Tetragonal RbFe2Bi2 from first principles

The starting structure is that of RbFe2As2 (I4/mmm), with As replaced by Bi.

Method
The DFT code relaxed the cell in PBEsol, with the DFT code's soft PAW datasets, plane waves to 420 eV, Gaussian smearing of 0.1 eV. A copy was also relaxed with the machine-learned potential MACE-MPA-0.

Computing times, on virtual CPUs of a shared Intel Xeon (Granite Rapids) server
Method | k-points | One run
PBEsol | 10×10×10 | 2 min on 2 CPUs
MACE-MPA-0 | n/a | under 1 s on 1 CPU
One run is the wall time to compute the 5-atom cell from scratch, at fixed geometry with those k-points, plus any analysis of its bands, orbitals and charges, which differs between methods.

The density of states is a broadened average over interpolated bands, and can be 20% or more from the value at the Fermi level itself. PBEsol: This metal's shear constants change too much with the k-mesh or smearing to give. Bulk RbFe2Bi2 was computed with parallel spins. At its relaxed geometry under PBEsol, the lower of two antiparallel starts ends within 15 meV per magnetic atom, so the true order is left open.

Structure
The crystal is tetragonal, I4/mmm (No. 139), with a = 3.556 Å, c = 19.273 Å. Its sites are Fe 4d (0, 1/2, 1/4); Rb 2a (0, 0, 0); Bi 4e (0, 0, 0.3558).

Properties
Formation energy (eV/atom): PBEsol gives 0.107, MACE-MPA-0 gives 0.166
Spin moment per atom (μB): PBEsol gives 0.89
Volume per atom (Å³): PBEsol gives 24.37, MACE-MPA-0 gives 25.58
Bulk modulus (GPa): PBEsol gives 44
Density of states at E_F (states/eV per atom): PBEsol gives 0.47
Highest phonon at Γ (cm⁻¹): PBEsol gives 236, MACE-MPA-0 gives 180

It has no band gap in PBEsol, and the states at the Fermi level are mainly Fe d.

Stability
At 0 K, PBEsol finds no imaginary vibration at the zone centre, though MACE-MPA-0 finds almost no stiffness against one strain. In PBEsol it is unstable against its elements.